Relaxed structures: ZnGeO3

In ZnGeO3, every Zn atom was replaced by Mg, Cu or Cd. Each began in the structure of ZnGeO3, and the atoms and the lattice relaxed within its symmetry.

CdGeO3 (R3c), held on the lattice of ZnGeO3, relaxed in r2SCAN (VASP):
{"group": "R3c", "cell": {"a": 5.026, "c": 13.067}, "sites": [["Cd", "6a", 0, 0, 0.0343], ["Ge", "6a", 0, 0, 0.2844], ["O", "18b", 0.0902, 0.3334, 0.3677]]}

CdGeO3 (R3c), held on the lattice of ZnGeO3, relaxed in PBEsol (VASP):
{"group": "R3c", "cell": {"a": 5.035, "c": 13.093}, "sites": [["Cd", "6a", 0, 0, 0.4656], ["Ge", "6a", 0, 0, 0.2156], ["O", "18b", 0, 0.42, 0.9657]]}
